Computed properties of Hf6InPb (P-6m2)

This crystal was built from Ti3In (P63/mmc) by replacing Ti by Hf, then replacing 50% of the In by Pb in an ordered pattern.

How was it computed?
We optimised the atoms and lattice with plane-wave r2SCAN in VASP, keeping the symmetry. We then ran the hybrid HSE06 (VASP) on the result. For comparison we relaxed it with PBEsol (VASP) and the machine-learned potential SevenNet-0.

Computing times, on virtual CPUs of a shared Intel Xeon server
Method | k-points | One run
r2SCAN (VASP) | 7×7×7 | 4.6 min on 1 CPU
PBEsol (VASP) | 7×7×7 | 2 min on 1 CPU
SCAN (VASP) | 7×7×7 | 2.6 min on 4 CPUs
TM (VASP) | 7×7×7 | 8.4 min on 16 CPUs
HSE06 (VASP) | 6×6×6 | 18 min on 16 CPUs
SevenNet-0 | n/a | under 1 s on 1 CPU
One run is the wall time to compute the 8-atom cell from scratch, at fixed geometry with those k-points, plus any analysis of its bands, orbitals and charges, which differs between methods. HSE06 (VASP) takes its exact exchange from every second k-point along each axis.

HSE06 tends to make a metal's bands too wide and its moments too large, so a GGA is often nearer to measurement. The density of states is a broadened average over interpolated bands, and can be 20% or more from the value at the Fermi level itself.

What does the calculation predict?
Property | r2SCAN | HSE06 | PBEsol | SevenNet-0
Formation energy (eV/atom) | −0.111 | n/a | −0.120 | −0.071
Volume per atom (Å³) | 21.78 | n/a | 21.22 | 22.24
Bulk modulus (GPa) | 115 | n/a | 115 | 107
Density of states within 0.4 eV of E_F (states/eV per atom) | 0.69 | 0.49 | 0.80 | n/a
Shear modulus (GPa) | 43 | n/a | 45 | 9
Debye temperature from elasticity (K) | 216 | n/a | 218 | 98

It has no band gap in r2SCAN, and the states at the Fermi level are mainly Hf d. It has none in HSE06 either.

What is known of its stability?
At 0 K, PBEsol finds no imaginary vibration at the zone centre.

Where are the atoms?
The crystal is hexagonal (P-6m2). Its primitive cell in extended XYZ format, in Å:
8
Lattice="6.2726 0 0 -3.1363 5.4322 0 0 0 5.1138" pbc="T T T"
Hf 3.136 3.625 3.835
Hf 0 1.799 1.278
Hf -1.578 4.533 1.278
Hf 4.708 0.903 3.835
Hf 1.565 0.903 3.835
Hf 1.578 4.533 1.278
Pb 0 3.621 3.835
In 3.136 1.811 1.278